Computed properties of KYRuH6 (F-43m)

The starting structure is a calculated one, made by putting other elements into a structure from the Materials Project or the Crystallography Open Database and relaxing it with the learned potential PET-OMat.

r2SCAN: meta-GGA DFT (our DFT code), gave the structure
HSE06: hybrid DFT (our DFT code), relaxed for itself
PBEsol: plane-wave DFT (VASP), relaxed for itself

Computing times, on virtual CPUs of a shared AMD EPYC server
Method | k-points | One run
r2SCAN (our DFT code) | 7×7×7 | 20 s on 1 CPU
PBEsol (VASP) | 7×7×7 | not given
revTPSS (VASP) | 7×7×7 | not given
HSE06 (our DFT code) | 3×3×3 | 24 s on 1 CPU
PBE0 (VASP) | 3×3×3 | not given
RPA@r2SCAN (VASP) | n/a | not given
PBEsol+DMFT (w2dynamics) | 14×14×14 | not given
One run is the wall time to compute the 9-atom cell from scratch, at fixed geometry with those k-points, plus any analysis of its bands, orbitals and charges, which differs between methods. Semilocal runs correct the energies, forces and stresses of HSE06 (our DFT code) and PBE0 (VASP) for a coarse k-mesh, and a single run's time leaves them out. The RPA's time for a cell covers about twenty starts of its program, on the primitive cell and several k-meshes, which count as one run. DMFT's k-points and times are for primitive cells, which can have fewer atoms, and one run covers its bands and all the iterations of its loop.

The HSE06 k-mesh is coarse, which can put its gap about 0.05 eV off.

The crystal is cubic (F-43m). Its primitive cell in fractional coordinates:
a, b, c = 5.152, 5.152, 5.152 Å; α, β, γ = 60°, 60°, 60°
H 0.9846 0.5154 0.5154
H 0.9846 0.9846 0.5154
H 0.5154 0.9846 0.9846
H 0.5154 0.5154 0.9846
H 0.5154 0.9846 0.5154
H 0.9846 0.5154 0.9846
K 0 0 0
Y 0.5 0.5 0.5
Ru 0.75 0.75 0.75

Property | Method and value
Band gap (eV) | r2SCAN gives 2.62, HSE06 gives 3.67, PBEsol gives 2.18
Formation energy (eV/atom) | r2SCAN gives −0.496, HSE06 gives −0.516, PBEsol gives −0.448
Volume per atom (Å³) | r2SCAN gives 10.74, HSE06 gives 10.68, PBEsol gives 10.46
Mean static permittivity | r2SCAN gives 17.2, PBEsol gives 16.9
Bulk modulus (GPa) | HSE06 gives 63, PBEsol gives 63
Harmonic-mean electron mass (m_e) | r2SCAN gives 0.748, HSE06 gives 0.772, PBEsol gives 0.692

In r2SCAN the gap is indirect; the valence edge is mainly Ru d; the conduction edge is mainly Ru d and Y d. N12 in the program VASP disagrees on the formation energy, giving −0.255 eV/atom. Dynamical mean-field theory (PBEsol+DMFT in w2dynamics; U = 4.7 eV and J = 0.62 eV on Ru d) describes the paramagnet at 600 K. Such results depend on U and J, and a gap is typically 0.6 eV off. The paramagnet is an insulator, whose states are 87% Ru d just below the gap and 37% just above. It has a gap of about 2.4 eV and no large unscreened d moment.

At 0 K, r2SCAN finds no imaginary vibration at the zone centre. The RPA's numerical error is about 5 meV per atom in a crystal with a clear gap and 15 in one without, or at times three times that, so it doesn't resolve smaller differences. In RPA@r2SCAN (VASP), at the r2SCAN geometry, this crystal's formation energy from the elements is −0.414 eV/atom.